Relaxed structures: VCoGe2

Biaxial strain was applied to VCoGe2 in the (001) plane. Positive strain is tensile. Indices refer to the conventional cell of the ordered crystal (P4/nmm). The atoms and the rest of the lattice relaxed, so that the only stress is the imposed one.

VCoGe2 (P4/nmm), relaxed in LDA (VASP):
{"group": "P4/nmm", "origin": 2, "cell": {"a": 3.604, "c": 8.028}, "sites": [["Co", "2a", 0.25, 0.75, 0], ["Ge", "2b", 0.25, 0.75, 0.5], ["Ge", "2c", 0.25, 0.25, 0.1799], ["V", "2c", 0.25, 0.25, 0.7429]]}

VCoGe2 (P4/nmm), relaxed in HSE06 (our DFT code):
{"group": "P4/nmm", "origin": 2, "cell": {"a": 3.624, "c": 8.077}, "sites": [["Co", "2a", 0.25, 0.75, 0], ["Ge", "2b", 0.25, 0.75, 0.5], ["Ge", "2c", 0.25, 0.25, 0.1763], ["V", "2c", 0.25, 0.25, 0.7417]]}

VCoGe2 (P4/nmm), relaxed in optB88-vdW (CP2K):
{"group": "P4/nmm", "origin": 2, "cell": {"a": 3.694, "c": 8.251}, "sites": [["Co", "2a", 0.25, 0.75, 0], ["Ge", "2b", 0.25, 0.75, 0.5], ["Ge", "2c", 0.25, 0.25, 0.176], ["V", "2c", 0.25, 0.25, 0.7427]]}

VCoGe2 (P4/nmm), -1% biaxial strain in the (001) plane, relaxed in r2SCAN (our DFT code):
{"group": "P4/nmm", "origin": 2, "cell": {"a": 3.594, "c": 8.226}, "sites": [["Co", "2a", 0.25, 0.75, 0], ["Ge", "2b", 0.25, 0.75, 0.5], ["Ge", "2c", 0.25, 0.25, 0.1775], ["V", "2c", 0.25, 0.25, 0.7383]]}

VCoGe2 (P4/nmm), -1% biaxial strain in the (001) plane, relaxed in PBEsol (our DFT code):
{"group": "P4/nmm", "origin": 2, "cell": {"a": 3.585, "c": 8.136}, "sites": [["Co", "2a", 0.25, 0.75, 0], ["Ge", "2b", 0.25, 0.75, 0.5], ["Ge", "2c", 0.25, 0.25, 0.1809], ["V", "2c", 0.25, 0.25, 0.7407]]}

VCoGe2 (P4/nmm), -1% biaxial strain in the (001) plane, relaxed in HSE06 (our DFT code):
{"group": "P4/nmm", "origin": 2, "cell": {"a": 3.588, "c": 8.138}, "sites": [["Co", "2a", 0.25, 0.75, 0], ["Ge", "2b", 0.25, 0.75, 0.5], ["Ge", "2c", 0.25, 0.25, 0.177], ["V", "2c", 0.25, 0.25, 0.7402]]}

VCoGe2 (P4/nmm), -1% biaxial strain in the (001) plane, relaxed in optB88-vdW (CP2K):
{"group": "P4/nmm", "origin": 2, "cell": {"a": 3.657, "c": 8.316}, "sites": [["Co", "2a", 0.25, 0.75, 0], ["Ge", "2b", 0.25, 0.75, 0.5], ["Ge", "2c", 0.25, 0.25, 0.1764], ["V", "2c", 0.25, 0.25, 0.7408]]}

VCoGe2 (P4/nmm), -0.5% biaxial strain in the (001) plane, relaxed in r2SCAN (our DFT code):
{"group": "P4/nmm", "origin": 2, "cell": {"a": 3.612, "c": 8.193}, "sites": [["Co", "2a", 0.25, 0.75, 0], ["Ge", "2b", 0.25, 0.75, 0.5], ["Ge", "2c", 0.25, 0.25, 0.1773], ["V", "2c", 0.25, 0.25, 0.7392]]}

VCoGe2 (P4/nmm), -0.5% biaxial strain in the (001) plane, relaxed in PBEsol (our DFT code):
{"group": "P4/nmm", "origin": 2, "cell": {"a": 3.603, "c": 8.102}, "sites": [["Co", "2a", 0.25, 0.75, 0], ["Ge", "2b", 0.25, 0.75, 0.5], ["Ge", "2c", 0.25, 0.25, 0.1808], ["V", "2c", 0.25, 0.25, 0.7417]]}

VCoGe2 (P4/nmm), -0.5% biaxial strain in the (001) plane, relaxed in HSE06 (our DFT code):
{"group": "P4/nmm", "origin": 2, "cell": {"a": 3.606, "c": 8.107}, "sites": [["Co", "2a", 0.25, 0.75, 0], ["Ge", "2b", 0.25, 0.75, 0.5], ["Ge", "2c", 0.25, 0.25, 0.1767], ["V", "2c", 0.25, 0.25, 0.741]]}

VCoGe2 (P4/nmm), -0.5% biaxial strain in the (001) plane, relaxed in optB88-vdW (CP2K):
{"group": "P4/nmm", "origin": 2, "cell": {"a": 3.675, "c": 8.283}, "sites": [["Co", "2a", 0.25, 0.75, 0], ["Ge", "2b", 0.25, 0.75, 0.5], ["Ge", "2c", 0.25, 0.25, 0.1762], ["V", "2c", 0.25, 0.25, 0.7418]]}

VCoGe2 (P4/nmm), +0.5% biaxial strain in the (001) plane, relaxed in r2SCAN (our DFT code):
{"group": "P4/nmm", "origin": 2, "cell": {"a": 3.648, "c": 8.129}, "sites": [["Co", "2a", 0.25, 0.75, 0], ["Ge", "2b", 0.25, 0.75, 0.5], ["Ge", "2c", 0.25, 0.25, 0.1769], ["V", "2c", 0.25, 0.25, 0.7408]]}

VCoGe2 (P4/nmm), +0.5% biaxial strain in the (001) plane, relaxed in PBEsol (our DFT code):
{"group": "P4/nmm", "origin": 2, "cell": {"a": 3.64, "c": 8.04}, "sites": [["Co", "2a", 0.25, 0.75, 0], ["Ge", "2b", 0.25, 0.75, 0.5], ["Ge", "2c", 0.25, 0.25, 0.1805], ["V", "2c", 0.25, 0.25, 0.7434]]}

VCoGe2 (P4/nmm), +0.5% biaxial strain in the (001) plane, relaxed in HSE06 (our DFT code):
{"group": "P4/nmm", "origin": 2, "cell": {"a": 3.642, "c": 8.047}, "sites": [["Co", "2a", 0.25, 0.75, 0], ["Ge", "2b", 0.25, 0.75, 0.5], ["Ge", "2c", 0.25, 0.25, 0.176], ["V", "2c", 0.25, 0.25, 0.7424]]}

VCoGe2 (P4/nmm), +0.5% biaxial strain in the (001) plane, relaxed in optB88-vdW (CP2K):
{"group": "P4/nmm", "origin": 2, "cell": {"a": 3.712, "c": 8.221}, "sites": [["Co", "2a", 0.25, 0.75, 0], ["Ge", "2b", 0.25, 0.75, 0.5], ["Ge", "2c", 0.25, 0.25, 0.1757], ["V", "2c", 0.25, 0.25, 0.7435]]}

VCoGe2 (P4/nmm), +1% biaxial strain in the (001) plane, relaxed in r2SCAN (our DFT code):
{"group": "P4/nmm", "origin": 2, "cell": {"a": 3.667, "c": 8.099}, "sites": [["Co", "2a", 0.25, 0.75, 0], ["Ge", "2b", 0.25, 0.75, 0.5], ["Ge", "2c", 0.25, 0.25, 0.1767], ["V", "2c", 0.25, 0.25, 0.7415]]}

VCoGe2 (P4/nmm), +1% biaxial strain in the (001) plane, relaxed in PBEsol (our DFT code):
{"group": "P4/nmm", "origin": 2, "cell": {"a": 3.658, "c": 8.01}, "sites": [["Co", "2a", 0.25, 0.75, 0], ["Ge", "2b", 0.25, 0.75, 0.5], ["Ge", "2c", 0.25, 0.25, 0.1803], ["V", "2c", 0.25, 0.25, 0.7442]]}

VCoGe2 (P4/nmm), +1% biaxial strain in the (001) plane, relaxed in LDA (VASP):
{"group": "P4/nmm", "origin": 2, "cell": {"a": 3.64, "c": 7.966}, "sites": [["Co", "2a", 0.25, 0.75, 0], ["Ge", "2b", 0.25, 0.75, 0.5], ["Ge", "2c", 0.25, 0.25, 0.1796], ["V", "2c", 0.25, 0.25, 0.7446]]}

VCoGe2 (P4/nmm), +1% biaxial strain in the (001) plane, relaxed in HSE06 (our DFT code):
{"group": "P4/nmm", "origin": 2, "cell": {"a": 3.66, "c": 8.018}, "sites": [["Co", "2a", 0.25, 0.75, 0], ["Ge", "2b", 0.25, 0.75, 0.5], ["Ge", "2c", 0.25, 0.25, 0.1756], ["V", "2c", 0.25, 0.25, 0.7431]]}

VCoGe2 (P4/nmm), +1% biaxial strain in the (001) plane, relaxed in optB88-vdW (CP2K):
{"group": "P4/nmm", "origin": 2, "cell": {"a": 3.731, "c": 8.191}, "sites": [["Co", "2a", 0.25, 0.75, 0], ["Ge", "2b", 0.25, 0.75, 0.5], ["Ge", "2c", 0.25, 0.25, 0.1755], ["V", "2c", 0.25, 0.25, 0.7444]]}

VCoGe2 (P4/nmm), +1% biaxial strain in the (001) plane, other dimensions held, relaxed in r2SCAN (our DFT code):
{"group": "P4/nmm", "origin": 2, "cell": {"a": 3.667, "c": 8.16}, "sites": [["Co", "2a", 0.25, 0.75, 0], ["Ge", "2b", 0.25, 0.75, 0.5], ["Ge", "2c", 0.25, 0.25, 0.1758], ["V", "2c", 0.25, 0.25, 0.7407]]}

VCoGe2 (P4/nmm), +1% biaxial strain in the (001) plane, other dimensions held, relaxed in PBEsol (our DFT code):
{"group": "P4/nmm", "origin": 2, "cell": {"a": 3.658, "c": 8.07}, "sites": [["Co", "2a", 0.25, 0.75, 0], ["Ge", "2b", 0.25, 0.75, 0.5], ["Ge", "2c", 0.25, 0.25, 0.1794], ["V", "2c", 0.25, 0.25, 0.7435]]}

VCoGe2 (P4/nmm), +1% biaxial strain in the (001) plane, other dimensions held, relaxed in HSE06 (our DFT code):
{"group": "P4/nmm", "origin": 2, "cell": {"a": 3.66, "c": 8.076}, "sites": [["Co", "2a", 0.25, 0.75, 0], ["Ge", "2b", 0.25, 0.75, 0.5], ["Ge", "2c", 0.25, 0.25, 0.1748], ["V", "2c", 0.25, 0.25, 0.7425]]}

VCoGe2 (P4/nmm), +1% biaxial strain in the (001) plane, other dimensions held, relaxed in HISS (our DFT code):
{"group": "P4/nmm", "origin": 2, "cell": {"a": 3.656, "c": 8.019}, "sites": [["Co", "2a", 0.25, 0.75, 0], ["Ge", "2b", 0.25, 0.75, 0.5], ["Ge", "2c", 0.25, 0.25, 0.1702], ["V", "2c", 0.25, 0.25, 0.7436]]}

VCoGe2 (P4/nmm), +1% biaxial strain in the (001) plane, other dimensions held, relaxed in optB88-vdW (CP2K):
{"group": "P4/nmm", "origin": 2, "cell": {"a": 3.731, "c": 8.252}, "sites": [["Co", "2a", 0.25, 0.75, 0], ["Ge", "2b", 0.25, 0.75, 0.5], ["Ge", "2c", 0.25, 0.25, 0.1747], ["V", "2c", 0.25, 0.25, 0.7436]]}
